Relaxed structures: Ti2NbN3

Films of Ti2NbN3 with (001) faces were cut to different thicknesses. Each has the bulk's composition, and bare surfaces. The in-plane lattice was held at the bulk's, and all atoms relaxed.

The (001) surface of Ti2NbN3 (I4/mmm), 6.5 Å film, relaxed in PBE (Quantum ESPRESSO):
6
Lattice="3.0534 0 0 0 3.0534 0 0 0 17.374" pbc="T T F"
N 0 0 6.432
Ti 1.527 1.527 6.669
Nb 0 0 8.687
N 1.527 1.527 8.687
Ti 1.527 1.527 10.705
N 0 0 10.942

The (001) surface of Ti2NbN3 (I4/mmm), 12.9 Å film, relaxed in PBE (Quantum ESPRESSO):
12
Lattice="3.0534 0 0 0 3.0534 0 0 0 23.8289" pbc="T T F"
N 0 0 6.456
Ti 1.527 1.527 6.672
Nb 0 0 8.715
N 1.527 1.527 8.68
Ti 1.527 1.527 10.822
N 0 0 10.912
N 1.527 1.527 12.917
Ti 0 0 13.007
N 0 0 15.149
Nb 1.527 1.527 15.114
Ti 0 0 17.157
N 1.527 1.527 17.373

The (001) surface of Ti2NbN3 (I4/mmm), 19.4 Å film, relaxed in PBE (Quantum ESPRESSO):
18
Lattice="3.0534 0 0 0 3.0534 0 0 0 30.2838" pbc="T T F"
N 0 0 6.441
Ti 1.527 1.527 6.653
Nb 0 0 8.682
N 1.527 1.527 8.692
N 0 0 10.881
Ti 1.527 1.527 10.87
Ti 0 0 12.974
N 1.527 1.527 12.953
N 0 0 15.142
Nb 1.527 1.527 15.142
Ti 0 0 17.31
N 1.527 1.527 17.33
N 0 0 19.403
Ti 1.527 1.527 19.414
Nb 0 0 21.602
N 1.527 1.527 21.591
Ti 1.527 1.527 23.631
N 0 0 23.842
